Relaxed structures: CsScGeBr6

Films of CsScGeBr6 with (11-20) faces were cut to different thicknesses. Each has the bulk's composition, and bare surfaces. Indices refer to the conventional cell of the ordered crystal (P312). The in-plane lattice was held at the bulk's, and all atoms relaxed.

CsScGeBr6 (P312), relaxed in PBEsol (VASP):
{"group": "P312", "cell": {"a": 7.011, "c": 8.028}, "sites": [["Br", "6l", 0.0143, 0.375, 0.6913], ["Cs", "1a", 0, 0, 0], ["Ge", "1f", "2/3", "1/3", 0.5], ["Sc", "1d", "1/3", "2/3", 0.5]]}

The (11-20) surface of CsScGeBr6 (P312), 3.5 Å film, relaxed in r2SCAN (VASP):
9
Lattice="8.1766 0 0 0 12.253 0 0 0 15.7291" pbc="T T F"
Br 3.194 0.397 6.126
Br 5.892 3.399 6.914
Br 5.729 8.582 6.973
Sc 4.088 1.958 7.865
Cs 0 6.01 7.865
Ge 4.088 10.159 7.865
Br 2.284 3.399 8.815
Br 2.448 8.582 8.756
Br 4.983 0.397 9.604

The (11-20) surface of CsScGeBr6 (P312), 3.5 Å film, relaxed in PBEsol (VASP):
9
Lattice="8.0278 0 0 0 12.1427 0 0 0 15.7291" pbc="T T F"
Br 3.207 0.318 6.139
Br 5.849 3.336 6.993
Br 5.689 8.554 6.991
Sc 4.014 1.923 7.865
Cs 0 6.023 7.865
Ge 4.014 10.137 7.865
Br 2.179 3.336 8.736
Br 2.339 8.554 8.738
Br 4.821 0.318 9.59

The (11-20) surface of CsScGeBr6 (P312), 7.0 Å film, relaxed in r2SCAN (VASP):
18
Lattice="8.1766 0 0 0 12.253 0 0 0 19.2344" pbc="T T F"
Br 6.033 3.496 6.445
Br 6.208 12.171 7.253
Br 2.64 0.881 7.68
Br 6.519 8.567 7.725
Ge 4.654 10.127 7.731
Sc 4.815 2.084 8.096
Br 2.196 8.168 8.877
Br 3.523 4.382 8.963
Cs 7.816 5.262 9.188
Cs 0.36 11.388 10.046
Br 4.654 10.508 10.271
Br 5.981 2.041 10.358
Sc 3.362 8.21 11.138
Br 1.657 2.441 11.509
Ge 3.522 4.001 11.504
Br 5.537 7.008 11.555
Br 1.968 6.044 11.982
Br 2.144 9.623 12.789

The (11-20) surface of CsScGeBr6 (P312), 7.0 Å film, relaxed in PBEsol (VASP):
18
Lattice="8.0278 0 0 0 12.1427 0 0 0 19.2344" pbc="T T F"
Br 5.935 3.409 6.429
Br 6.202 12.06 7.439
Br 6.227 8.403 7.622
Br 2.655 0.711 7.757
Ge 4.48 10.1 7.86
Sc 4.756 2.043 8.123
Br 3.35 4.281 8.828
Br 2.16 8.275 8.835
Cs 7.616 5.36 8.997
Cs 0.411 11.431 10.237
Br 5.868 2.204 10.4
Br 4.678 10.352 10.406
Sc 3.272 8.115 11.111
Ge 3.548 4.028 11.375
Br 5.373 6.782 11.478
Br 1.801 2.332 11.613
Br 1.826 5.989 11.796
Br 2.093 9.48 12.805

The (11-20) surface of CsScGeBr6 (P312), 10.5 Å film, relaxed in r2SCAN (VASP):
27
Lattice="8.1766 0 0 0 12.253 0 0 0 22.7397" pbc="T T F"
Br 4.893 3.436 6.036
Br 6.113 8.531 6.796
Br 5.921 0.068 7.207
Cs 7.714 5.355 7.593
Ge 4.514 10.097 7.793
Sc 4.303 2.028 8.024
Br 2.411 0.374 8.391
Br 2.695 3.984 8.986
Br 2.603 8.27 9.234
Br 5.967 2.558 9.94
Br 5.589 10.097 10.169
Br 5.67 6.281 10.432
Cs 0 0.06 11.37
Ge 4.088 4.348 11.37
Sc 4.088 8.215 11.37
Br 2.506 6.281 12.308
Br 2.587 10.097 12.571
Br 2.209 2.558 12.8
Br 5.574 8.27 13.506
Br 5.481 3.984 13.754
Br 5.766 0.374 14.349
Sc 3.874 2.028 14.716
Ge 3.663 10.097 14.947
Cs 0.463 5.355 15.147
Br 2.256 0.068 15.532
Br 2.064 8.531 15.943
Br 3.283 3.436 16.704

The (11-20) surface of CsScGeBr6 (P312), 10.5 Å film, relaxed in PBEsol (VASP):
27
Lattice="8.0278 0 0 0 12.1427 0 0 0 22.7397" pbc="T T F"
Br 4.752 3.392 6.069
Br 5.941 8.422 6.827
Br 5.878 0.103 7.308
Cs 7.457 5.308 7.616
Ge 4.403 10.027 7.895
Sc 4.225 1.989 8.055
Br 2.382 0.292 8.416
Br 2.597 3.894 9.028
Br 2.622 8.21 9.184
Br 5.859 2.595 9.961
Br 5.544 10.006 10.236
Br 5.626 6.253 10.503
Cs 0 0.142 11.37
Ge 4.014 4.297 11.37
Sc 4.014 8.152 11.37
Br 2.402 6.253 12.237
Br 2.484 10.006 12.503
Br 2.169 2.595 12.778
Br 5.406 8.21 13.556
Br 5.43 3.894 13.712
Br 5.646 0.292 14.324
Sc 3.803 1.989 14.684
Ge 3.625 10.027 14.844
Cs 0.571 5.308 15.124
Br 2.15 0.103 15.432
Br 2.087 8.422 15.912
Br 3.275 3.392 16.671

The (11-20) surface of CsScGeBr6 (P312), 14.0 Å film, relaxed in r2SCAN (VASP):
36
Lattice="8.1766 0 0 0 12.253 0 0 0 26.245" pbc="T T F"
Br 6.969 8.783 6.615
Br 5.889 3.798 6.694
Br 3.058 0.487 7.29
Br 6.698 0.173 7.352
Ge 5.29 10.172 7.688
Sc 4.886 2.029 8.132
Cs 0.364 5.939 8.137
Br 3.26 8.068 8.827
Br 2.956 3.596 9.182
Br 6.132 9.915 10.132
Cs 0.91 0.183 10.173
Br 5.908 1.945 10.5
Br 6.028 6.095 10.682
Sc 4.355 8.07 11.165
Ge 4.201 4.089 11.644
Br 2.746 9.984 12.08
Br 2.687 6.238 12.162
Br 2.461 2.334 12.77
Br 5.715 8.46 13.475
Br 5.489 0.111 14.083
Br 5.431 3.857 14.165
Ge 3.976 10.215 14.601
Sc 3.821 1.944 15.08
Br 2.149 12.221 15.563
Br 2.269 8.072 15.745
Br 2.044 3.788 16.113
Cs 7.267 6.309 16.072
Br 5.221 9.722 17.063
Br 4.917 1.942 17.418
Sc 3.291 8.156 18.113
Cs 7.813 12.065 18.108
Ge 2.887 4.046 18.557
Br 1.478 6.3 18.893
Br 5.119 6.613 18.955
Br 1.207 2.657 19.63
Br 2.287 9.924 19.551

The (11-20) surface of CsScGeBr6 (P312), 14.0 Å film, relaxed in PBEsol (VASP):
36
Lattice="8.0278 0 0 0 12.1427 0 0 0 26.245" pbc="T T F"
Br 5.772 3.756 6.729
Br 6.705 8.625 6.677
Br 3.013 0.394 7.402
Br 6.603 0.171 7.463
Ge 5.099 10.079 7.81
Sc 4.811 1.997 8.177
Cs 0.338 5.906 8.176
Br 3.16 8.101 8.868
Br 2.858 3.521 9.192
Cs 0.881 0.186 10.231
Br 6.014 9.825 10.223
Br 5.825 2.013 10.539
Br 5.869 6.037 10.665
Sc 4.24 8.017 11.216
Ge 4.125 4.059 11.611
Br 2.566 6.205 12.128
Br 2.664 9.916 12.155
Br 2.428 2.262 12.762
Br 5.6 8.334 13.483
Br 5.462 0.134 14.117
Br 5.364 3.845 14.09
Ge 3.902 10.131 14.634
Sc 3.788 1.945 15.029
Br 2.158 12.108 15.58
Br 2.203 8.084 15.706
Br 2.014 3.754 16.022
Cs 7.147 6.257 16.014
Br 5.169 9.592 17.053
Br 4.867 2.03 17.377
Sc 3.217 8.068 18.068
Cs 7.69 11.977 18.069
Ge 2.929 4.008 18.435
Br 1.424 6.242 18.782
Br 5.014 6.465 18.843
Br 2.256 9.828 19.516
Br 1.323 2.554 19.568
